Relaxed structures: TiRuIrAl

Biaxial strain was applied to TiRuIrAl in the (110) plane. Positive strain is tensile. The atoms and the rest of the lattice relaxed, so that the only stress is the imposed one.

TiRuIrAl (P4mm), +1.2% biaxial strain in the (110) plane, relaxed in PBEsol (VASP):
{"group": "Cmm2", "cell": {"a": 4.258, "b": 4.347, "c": 6.055}, "sites": [["Al", "2a", 0, 0, 0.5052], ["Ir", "2b", 0, 0.5, 0.2526], ["Ru", "2b", 0, 0.5, 0.7513], ["Ti", "2a", 0, 0, 0.991]]}

TiRuIrAl (P4mm), +1.2% biaxial strain in the (110) plane, relaxed in PBE (Quantum ESPRESSO):
{"group": "Cmm2", "cell": {"a": 4.305, "b": 4.394, "c": 6.108}, "sites": [["Al", "2a", 0, 0, 0.5051], ["Ir", "2b", 0, 0.5, 0.253], ["Ru", "2b", 0, 0.5, 0.751], ["Ti", "2a", 0, 0, 0.991]]}

TiRuIrAl (P4mm), +1.2% biaxial strain in the (110) plane, relaxed in r2SCAN (GPAW):
{"group": "Cmm2", "cell": {"a": 4.286, "b": 4.376, "c": 6.081}, "sites": [["Al", "2a", 0, 0, 0.5047], ["Ir", "2b", 0, 0.5, 0.2528], ["Ru", "2b", 0, 0.5, 0.751], ["Ti", "2a", 0, 0, 0.9915]]}

TiRuIrAl (P4mm), +2.4% biaxial strain in the (110) plane, relaxed in PBEsol (VASP):
{"group": "Cmm2", "cell": {"a": 4.222, "b": 4.398, "c": 6.126}, "sites": [["Al", "2a", 0, 0, 0.5052], ["Ir", "2b", 0, 0.5, 0.2522], ["Ru", "2b", 0, 0.5, 0.7518], ["Ti", "2a", 0, 0, 0.9908]]}

TiRuIrAl (P4mm), +2.4% biaxial strain in the (110) plane, relaxed in PBE (Quantum ESPRESSO):
{"group": "Cmm2", "cell": {"a": 4.267, "b": 4.447, "c": 6.181}, "sites": [["Al", "2a", 0, 0, 0.5051], ["Ir", "2b", 0, 0.5, 0.2527], ["Ru", "2b", 0, 0.5, 0.7514], ["Ti", "2a", 0, 0, 0.9908]]}

TiRuIrAl (P4mm), +2.4% biaxial strain in the (110) plane, relaxed in r2SCAN (GPAW):
{"group": "Cmm2", "cell": {"a": 4.249, "b": 4.428, "c": 6.153}, "sites": [["Al", "2a", 0, 0, 0.5048], ["Ir", "2b", 0, 0.5, 0.2525], ["Ru", "2b", 0, 0.5, 0.7514], ["Ti", "2a", 0, 0, 0.9912]]}

TiRuIrAl (P4mm), +3.6% biaxial strain in the (110) plane, relaxed in PBEsol (VASP):
{"group": "Cmm2", "cell": {"a": 4.184, "b": 4.45, "c": 6.198}, "sites": [["Al", "2a", 0, 0, 0.5052], ["Ir", "2b", 0, 0.5, 0.2518], ["Ru", "2b", 0, 0.5, 0.7524], ["Ti", "2a", 0, 0, 0.9907]]}

TiRuIrAl (P4mm), +3.6% biaxial strain in the (110) plane, relaxed in PBE (Quantum ESPRESSO):
{"group": "Cmm2", "cell": {"a": 4.23, "b": 4.499, "c": 6.253}, "sites": [["Al", "2a", 0, 0, 0.5051], ["Ir", "2b", 0, 0.5, 0.2523], ["Ru", "2b", 0, 0.5, 0.7519], ["Ti", "2a", 0, 0, 0.9906]]}

TiRuIrAl (P4mm), +3.6% biaxial strain in the (110) plane, relaxed in r2SCAN (GPAW):
{"group": "Cmm2", "cell": {"a": 4.211, "b": 4.479, "c": 6.225}, "sites": [["Al", "2a", 0, 0, 0.5048], ["Ir", "2b", 0, 0.5, 0.2523], ["Ru", "2b", 0, 0.5, 0.7519], ["Ti", "2a", 0, 0, 0.991]]}

TiRuIrAl (P4mm), +3.6% biaxial strain in the (110) plane, other dimensions held, relaxed in PBEsol (VASP):
{"group": "Cmm2", "cell": {"a": 4.295, "b": 4.45, "c": 6.198}, "sites": [["Al", "2a", 0, 0, 0.5049], ["Ir", "2b", 0, 0.5, 0.2511], ["Ru", "2b", 0, 0.5, 0.7529], ["Ti", "2a", 0, 0, 0.9911]]}

TiRuIrAl (P4mm), +3.6% biaxial strain in the (110) plane, other dimensions held, relaxed in PBE (Quantum ESPRESSO):
{"group": "Cmm2", "cell": {"a": 4.342, "b": 4.499, "c": 6.253}, "sites": [["Al", "2a", 0, 0, 0.5046], ["Ir", "2b", 0, 0.5, 0.2514], ["Ru", "2b", 0, 0.5, 0.7527], ["Ti", "2a", 0, 0, 0.9912]]}

TiRuIrAl (P4mm), +3.6% biaxial strain in the (110) plane, other dimensions held, relaxed in r2SCAN (GPAW):
{"group": "Cmm2", "cell": {"a": 4.324, "b": 4.479, "c": 6.225}, "sites": [["Al", "2a", 0, 0, 0.5043], ["Ir", "2b", 0, 0.5, 0.2512], ["Ru", "2b", 0, 0.5, 0.7528], ["Ti", "2a", 0, 0, 0.9917]]}
